Relaxed structures: WMoSe3Te

Hydrostatic pressure was applied to WMoSe3Te. The atoms and the lattice relaxed at each pressure.

WMoSe3Te (P3m1), at 1.5 GPa, relaxed in PBE+D3(BJ) (VASP):
{"group": "P3m1", "cell": {"a": 3.313, "c": 12.805}, "sites": [["Mo", "1a", 0, 0, 0.739], ["Se", "1a", 0, 0, 0.1238], ["Se", "1a", 0, 0, 0.3848], ["Se", "1c", "2/3", "1/3", 0.6108], ["Te", "1c", "2/3", "1/3", 0.8875], ["W", "1c", "2/3", "1/3", 0.2542]]}

WMoSe3Te (P3m1), at 3 GPa, relaxed in PBE+D3(BJ) (VASP):
{"group": "P3m1", "cell": {"a": 3.296, "c": 12.655}, "sites": [["Mo", "1a", 0, 0, 0.7389], ["Se", "1a", 0, 0, 0.1221], ["Se", "1a", 0, 0, 0.3866], ["Se", "1c", "2/3", "1/3", 0.609], ["Te", "1c", "2/3", "1/3", 0.8892], ["W", "1c", "2/3", "1/3", 0.2542]]}

WMoSe3Te (P3m1), at 4.5 GPa, relaxed in PBE+D3(BJ) (VASP):
{"group": "P3m1", "cell": {"a": 3.281, "c": 12.537}, "sites": [["Mo", "1a", 0, 0, 0.7388], ["Se", "1a", 0, 0, 0.1208], ["Se", "1a", 0, 0, 0.388], ["Se", "1c", "2/3", "1/3", 0.6076], ["Te", "1c", "2/3", "1/3", 0.8906], ["W", "1c", "2/3", "1/3", 0.2543]]}
